Relaxed structures: Ag

The amount of Pt in Ag was varied, by putting it in place of one Ag atom (site 1 of 2) in cells of 36, 16 and 4 atoms. In each cell the atoms and the lattice relaxed.

Pt substituting for Ag (site 1 of 2) in Ag (P63/mmc), 2.78% Pt, relaxed in PBE (VASP):
{"group": "P-3m1", "cell": {"a": 8.799, "c": 9.544}, "sites": [["Ag", "1b", 0, 0, 0.5], ["Ag", "2d", "1/3", "2/3", 0.499], ["Ag", "2d", "1/3", "2/3", 0.9998], ["Ag", "6g", 0, 0.3313, 0], ["Ag", "6h", 0, 0.3326, 0.5], ["Ag", "6i", 0.1102, 0.2204, 0.2481], ["Ag", "6i", 0.1111, 0.5555, 0.2499], ["Ag", "6i", 0.2228, 0.4456, 0.7493], ["Pt", "1a", 0, 0, 0]]}

Pt substituting for Ag (site 1 of 2) in Ag (P63/mmc), 6.25% Pt, relaxed in PBE (VASP):
{"group": "P-3m1", "cell": {"a": 5.86, "c": 9.493}, "sites": [["Ag", "1b", 0, 0, 0.5], ["Ag", "2d", "1/3", "2/3", 0.7485], ["Ag", "3e", 0, 0.5, 0], ["Ag", "3f", 0, 0.5, 0.5], ["Ag", "6i", 0.1654, 0.3309, 0.248], ["Pt", "1a", 0, 0, 0]]}

Pt substituting for Ag (site 1 of 2) in Ag (P63/mmc), 25% Pt, relaxed in PBE (VASP):
4
Lattice="2.8578 0 0 -1.4289 2.4749 0 0 0 9.6121" pbc="T T T"
Pt 0 0 0
Ag 0 1.65 2.376
Ag 0 0 4.806
Ag 1.429 0.825 7.236
